Relaxed structures: SiS2

In SiS2, every S atom was replaced by O or Te. Each began in the structure of SiS2, and the atoms and the lattice relaxed within its symmetry.

SiS2 (I-42d), relaxed in SCAN+rVV10 (VASP):
{"group": "I-42d", "cell": {"a": 5.455, "c": 8.712}, "sites": [["S", "8d", 0.2244, 0.75, 0.125], ["Si", "4a", 0, 0, 0]]}

SiTe2 (I-42d), relaxed in SCAN+rVV10 (VASP):
{"group": "I-42d", "cell": {"a": 6.373, "c": 9.848}, "sites": [["Si", "4a", 0, 0, 0], ["Te", "8d", 0.2383, 0.75, 0.125]]}
